Ta2WMo2 (C2/m)

The starting structure is that of Mo (Im-3m), with 2/5 of the Mo replaced by Ta and 1/5 of the Mo replaced by W in one ordered arrangement.

How was it computed?
The geometry is from PBE (Quantum ESPRESSO, 50 Ry cutoff) under symmetry constraints. Values from the machine-learned potential PET-MAD-S 1.6 follow a separate relaxation.

Computing times, on virtual CPUs of a shared server
Method | k-points | One run
PBE (Quantum ESPRESSO) | 9×9×14 | 2.8 min on 16 CPUs
PET-MAD-S 1.6 | n/a | under 1 s on 1 CPU
One run is the wall time to compute the 5-atom cell from scratch, at fixed geometry with those k-points, plus any analysis of its bands, orbitals and charges, which differs between methods.

The density of states is a broadened average over interpolated bands, and can be 20% or more from the value at the Fermi level itself.

Where are the atoms?
The crystal is monoclinic (C2/m). Its primitive cell in fractional coordinates:
a, b, c = 6.984, 6.984, 2.816 Å; α, β, γ = 97.77°, 97.77°, 37.81°
Mo 0.2008 0.2008 0.3101
Mo 0.7992 0.7992 0.6899
Ta 0.6017 0.6017 0.8987
Ta 0.3983 0.3983 0.1013
W 0 0 0.5

What does the calculation predict?
Property | PBE | PET-MAD-S 1.6
Formation energy (eV/atom) | −0.098 | −0.082
Volume per atom (Å³) | 16.67 | 16.59
Bulk modulus (GPa) | n/a | 184
Density of states at E_F (states/eV per atom) | 0.53 | n/a

It has no band gap in PBE, and the states at the Fermi level are mainly Ta d and Mo d. The force field EAM disagrees on the bulk modulus, giving 245 GPa.

What is known of its stability?
At 0 K, PET-MAD-S 1.6 finds no imaginary vibration in a supercell of 80 atoms.